Relaxed structures: Pd3In

In Pd3In, one In atom in 8 was replaced by Ga or Sn. All runs used one cell of 32 atoms, in which the atoms and the lattice relaxed.

Pd3In (I4/mmm), relaxed in r2SCAN+D3(BJ):
{"group": "I4/mmm", "cell": {"a": 4.106, "c": 7.455}, "sites": [["In", "2b", 0, 0, 0.5], ["Pd", "2a", 0, 0, 0], ["Pd", "4d", 0, 0.5, 0.25]]}

Ga substituting for In in Pd3In (I4/mmm), 1 in 8, relaxed in r2SCAN:
{"group": "I4/mmm", "cell": {"a": 8.242, "c": 14.91}, "sites": [["Ga", "2a", 0, 0, 0], ["In", "2b", 0, 0, 0.5], ["In", "4c", 0, 0.5, 0], ["In", "8f", 0.25, 0.25, 0.25], ["Pd", "4d", 0, 0.5, 0.25], ["Pd", "4e", 0, 0, 0.2503], ["Pd", "8h", 0.2497, 0.2497, 0.5], ["Pd", "16n", 0, 0.2445, 0.1218], ["Pd", "16n", 0, 0.251, 0.3749]]}

Ga substituting for In in Pd3In (I4/mmm), 1 in 8, relaxed in PBEsol:
{"group": "I4/mmm", "cell": {"a": 8.165, "c": 14.874}, "sites": [["Ga", "2a", 0, 0, 0], ["In", "2b", 0, 0, 0.5], ["In", "4c", 0, 0.5, 0], ["In", "8f", 0.25, 0.25, 0.25], ["Pd", "4d", 0, 0.5, 0.25], ["Pd", "4e", 0, 0, 0.2504], ["Pd", "8h", 0.2498, 0.2498, 0], ["Pd", "16n", 0, 0.2447, 0.1221], ["Pd", "16n", 0, 0.251, 0.375]]}

Ga substituting for In in Pd3In (I4/mmm), 1 in 8, relaxed in HSE06:
{"group": "I4/mmm", "cell": {"a": 8.304, "c": 14.728}, "sites": [["Ga", "2a", 0, 0, 0], ["In", "2b", 0, 0, 0.5], ["In", "4c", 0, 0.5, 0], ["In", "8f", 0.25, 0.25, 0.25], ["Pd", "4d", 0, 0.5, 0.25], ["Pd", "4e", 0, 0, 0.2503], ["Pd", "8h", 0.2492, 0.2492, 0.5], ["Pd", "16n", 0, 0.2444, 0.1216], ["Pd", "16n", 0, 0.251, 0.3748]]}

Sn substituting for In in Pd3In (I4/mmm), 1 in 8, relaxed in r2SCAN:
{"group": "I4/mmm", "cell": {"a": 8.25, "c": 15.034}, "sites": [["In", "2b", 0, 0, 0.5], ["In", "4c", 0, 0.5, 0], ["In", "8f", 0.25, 0.25, 0.25], ["Pd", "4d", 0, 0.5, 0.25], ["Pd", "4e", 0, 0, 0.2501], ["Pd", "8h", 0.2486, 0.2486, 0.5], ["Pd", "16n", 0, 0.2491, 0.1241], ["Pd", "16n", 0, 0.2501, 0.3747], ["Sn", "2a", 0, 0, 0]]}

Sn substituting for In in Pd3In (I4/mmm), 1 in 8, relaxed in PBEsol:
{"group": "I4/mmm", "cell": {"a": 8.176, "c": 14.98}, "sites": [["In", "2b", 0, 0, 0.5], ["In", "4c", 0, 0.5, 0], ["In", "8f", 0.25, 0.25, 0.25], ["Pd", "4d", 0, 0.5, 0.25], ["Pd", "4e", 0, 0, 0.2501], ["Pd", "8h", 0.2488, 0.2488, 0.5], ["Pd", "16n", 0, 0.2492, 0.1242], ["Pd", "16n", 0, 0.25, 0.3747], ["Sn", "2a", 0, 0, 0]]}

Sn substituting for In in Pd3In (I4/mmm), 1 in 8, relaxed in r2SCAN+D3(BJ):
{"group": "I4/mmm", "cell": {"a": 8.204, "c": 14.941}, "sites": [["In", "2b", 0, 0, 0.5], ["In", "4c", 0, 0.5, 0], ["In", "8f", 0.25, 0.25, 0.25], ["Pd", "4d", 0, 0.5, 0.25], ["Pd", "4e", 0, 0, 0.2501], ["Pd", "8h", 0.2487, 0.2487, 0.5], ["Pd", "16n", 0, 0.2492, 0.1242], ["Pd", "16n", 0, 0.2501, 0.3747], ["Sn", "2a", 0, 0, 0]]}

Sn substituting for In in Pd3In (I4/mmm), 1 in 8, relaxed in HSE06:
{"group": "I4/mmm", "cell": {"a": 8.296, "c": 14.894}, "sites": [["In", "2b", 0, 0, 0.5], ["In", "4c", 0, 0.5, 0], ["In", "8f", 0.25, 0.25, 0.25], ["Pd", "4d", 0, 0.5, 0.25], ["Pd", "4e", 0, 0, 0.25], ["Pd", "8h", 0.2484, 0.2484, 0.5], ["Pd", "16n", 0, 0.2488, 0.1238], ["Pd", "16n", 0, 0.25, 0.3746], ["Sn", "2a", 0, 0, 0]]}
